Crystal record: H5AsP2O10 (P-1)

H5AsP2O10 was modelled from H5As3O10 (P-1) by replacing 66.7% of the As by P in an ordered pattern.

Structure relaxed by r2SCAN+D3(BJ) in the program VASP. Also run on that structure: the hybrid PBE0@PBE (GPAW).

Computing times, on virtual CPUs of a shared Intel Xeon server
Method | k-points | One run
r2SCAN+D3(BJ) (VASP) | 5×4×3 | not given
r2SCAN (VASP) | 5×4×3 | not given
PBE0@PBE (GPAW) | 3×3×2 | 2 min on 4 CPUs
One run is the wall time to compute the 18-atom cell from scratch, at fixed geometry with those k-points, plus any analysis of its bands, orbitals and charges, which differs between methods.

The formation energy's elemental references include orthorhombic P.

data_H5AsP2O10
_symmetry_space_group_name_H-M 'P-1'
_symmetry_Int_Tables_number 2
_cell_length_a 4.532
_cell_length_b 5.535
_cell_length_c 6.985
_cell_angle_alpha 98.94
_cell_angle_beta 98.7
_cell_angle_gamma 97.8
loop_
_atom_site_label
_atom_site_fract_x
_atom_site_fract_y
_atom_site_fract_z
H1 0.181 0.1454 0.8951
H2 0 0.5 0
H3 0.5254 0.1809 0.6697
O1 0.0025 0.2976 0.0385
O2 0.2751 0.0252 0.8098
O3 0.6813 0.4219 0.279
O4 0.1695 0.2545 0.3933
O5 0.326 0.7165 0.3847
As1 0.5 0.5 0.5
P1 0.9003 0.2447 0.2284

At 0 K, the machine-learned potential MACE-MPA-0+D3(BJ) finds it unstable, with imaginary vibration at the zone centre (down to 494i cm⁻¹). Its r2SCAN+D3(BJ) energy of mixing from H5As3O10 and H5P3O10 in the P-1 structure is −55 meV/atom.

Band gap (eV): r2SCAN+D3(BJ) gives 5.05, PBE0@PBE gives 7.27
Formation energy (eV/atom): r2SCAN+D3(BJ) gives −1.642
Volume per atom (Å³): r2SCAN+D3(BJ) gives 9.38
Harmonic-mean electron mass (m_e): r2SCAN+D3(BJ) gives 0.933

In r2SCAN+D3(BJ) the gap is indirect; the valence edge is mainly O p; the conduction edge is mainly O p and As s. Local-orbital LDA in the program CP2K disagrees on the harmonic-mean electron mass, giving 1.187 m_e.